Relaxed structures: Sc4RhNi2

Films of Sc4RhNi2 with (0001) faces were cut to different thicknesses. Each has the bulk's composition, and bare surfaces. Indices refer to the conventional cell of the ordered crystal (R-3m). The in-plane lattice was held at the bulk's, and all atoms relaxed.

The (0001) surface of Sc4RhNi2 (R-3m), 7.2 Å film, relaxed in r2SCAN:
7
Lattice="4.4512 0 0 -2.2256 3.8549 0 0 0 18.4709" pbc="T T F"
Sc 0 2.57 6.512
Ni 0 0 7.534
Sc 2.226 1.285 8.283
Rh 0 2.57 9.235
Sc 0 0 10.188
Ni 2.226 1.285 10.937
Sc 0 2.57 11.959

The (0001) surface of Sc4RhNi2 (R-3m), 7.2 Å film, relaxed in PBEsol:
7
Lattice="4.4184 0 0 -2.2092 3.8264 0 0 0 18.4709" pbc="T T F"
Sc 0 2.551 6.536
Ni 0 0 7.554
Sc 2.209 1.275 8.29
Rh 0 2.551 9.235
Sc 0 0 10.181
Ni 2.209 1.275 10.917
Sc 0 2.551 11.935

The (0001) surface of Sc4RhNi2 (R-3m), 14.4 Å film, relaxed in r2SCAN:
14
Lattice="4.4512 0 0 -2.2256 3.8549 0 0 0 25.6582" pbc="T T F"
Sc 0 2.57 6.488
Ni 0 0 7.512
Sc 2.226 1.285 8.244
Rh 0 2.57 9.163
Sc 0 0 10.169
Ni 2.226 1.285 10.955
Sc 0 2.57 11.958
Sc 2.226 1.285 13.7
Ni 0 2.57 14.704
Sc 0 0 15.489
Rh 2.226 1.285 16.495
Sc 0 2.57 17.414
Ni 0 0 18.146
Sc 2.226 1.285 19.17

The (0001) surface of Sc4RhNi2 (R-3m), 14.4 Å film, relaxed in PBEsol:
14
Lattice="4.4184 0 0 -2.2092 3.8264 0 0 0 25.6582" pbc="T T F"
Sc 0 2.551 6.546
Ni 0 0 7.568
Sc 2.209 1.275 8.288
Rh 0 2.551 9.196
Sc 0 0 10.204
Ni 2.209 1.275 10.966
Sc 0 2.551 11.97
Sc 2.209 1.275 13.688
Ni 0 2.551 14.692
Sc 0 0 15.455
Rh 2.209 1.275 16.462
Sc 0 2.551 17.37
Ni 0 0 18.09
Sc 2.209 1.275 19.112

The (0001) surface of Sc4RhNi2 (R-3m), 21.6 Å film, relaxed in r2SCAN:
21
Lattice="4.4512 0 0 -2.2256 3.8549 0 0 0 32.8455" pbc="T T F"
Sc 0 2.57 6.448
Ni 0 0 7.473
Sc 2.226 1.285 8.206
Rh 0 2.57 9.126
Sc 0 0 10.134
Ni 2.226 1.285 10.916
Sc 0 2.57 11.923
Sc 2.226 1.285 13.667
Ni 0 2.57 14.682
Sc 0 0 15.445
Rh 2.226 1.285 16.423
Sc 0 2.57 17.4
Ni 0 0 18.163
Sc 2.226 1.285 19.179
Sc 0 0 20.922
Ni 2.226 1.285 21.929
Sc 0 2.57 22.712
Rh 0 0 23.719
Sc 2.226 1.285 24.639
Ni 0 2.57 25.373
Sc 0 0 26.398

The (0001) surface of Sc4RhNi2 (R-3m), 21.6 Å film, relaxed in PBEsol:
21
Lattice="4.4184 0 0 -2.2092 3.8264 0 0 0 32.8455" pbc="T T F"
Sc 0 2.551 6.542
Ni 0 0 7.564
Sc 2.209 1.275 8.286
Rh 0 2.551 9.194
Sc 0 0 10.204
Ni 2.209 1.275 10.962
Sc 0 2.551 11.972
Sc 2.209 1.275 13.691
Ni 0 2.551 14.704
Sc 0 0 15.448
Rh 2.209 1.275 16.423
Sc 0 2.551 17.397
Ni 0 0 18.141
Sc 2.209 1.275 19.155
Sc 0 0 20.874
Ni 2.209 1.275 21.883
Sc 0 2.551 22.641
Rh 0 0 23.651
Sc 2.209 1.275 24.559
Ni 0 2.551 25.282
Sc 0 0 26.304
